Crystal record: AgCuZn2 (R-3m)

The starting structure is a calculated one from the Alexandria database (agm003167255).

VASP relaxed the cell in PBEsol, with PBE PAW potentials (Cu, Zn, Ag), a 500 eV cutoff, Gaussian smearing of 0.1 eV. A copy was also relaxed with the machine-learned potential MACE-MPA-0.

Computing times, on virtual CPUs of a shared Intel Xeon server
Method | k-points | One run
PBEsol (VASP) | 15×15×15 | 2.8 min on 1 CPU
r2SCAN (VASP) | 15×15×15 | 2.3 min on 6 CPUs
MACE-MPA-0 | n/a | under 1 s on 1 CPU
One run is the wall time to compute the 4-atom cell from scratch, at fixed geometry with those k-points, plus any analysis of its bands, orbitals and charges, which differs between methods.

The Fermi velocity is from interpolated bands, which at times puts it 10 to 20% too low. The density of states is a broadened average over interpolated bands, and can be 20% or more from the value at the Fermi level itself.

The crystal is trigonal (R-3m). Its primitive cell in POSCAR format:
AgCuZn2
1.0
-1.3744 2.3806 0
1.3744 2.3806 0
-1.3744 -0.7935 -8.5522
Cu Zn Ag
1 2 1
Direct
0 0 0
0.2554 0.4893 0.2339
0.7446 0.5107 0.7661
0.5 0 0.5

Property | PBEsol | MACE-MPA-0
Formation energy (eV/atom) | −0.030 | −0.029
Volume per atom (Å³) | 13.99 | 14.85
Bulk modulus (GPa) | n/a | 93
Density of states at E_F (states/eV per atom) | 0.27 | n/a
Mean Fermi velocity (10⁵ m/s) | 11.2 | n/a

It has no band gap in PBEsol.

At 0 K, MACE-MPA-0 finds no imaginary vibration in a supercell of 64 atoms.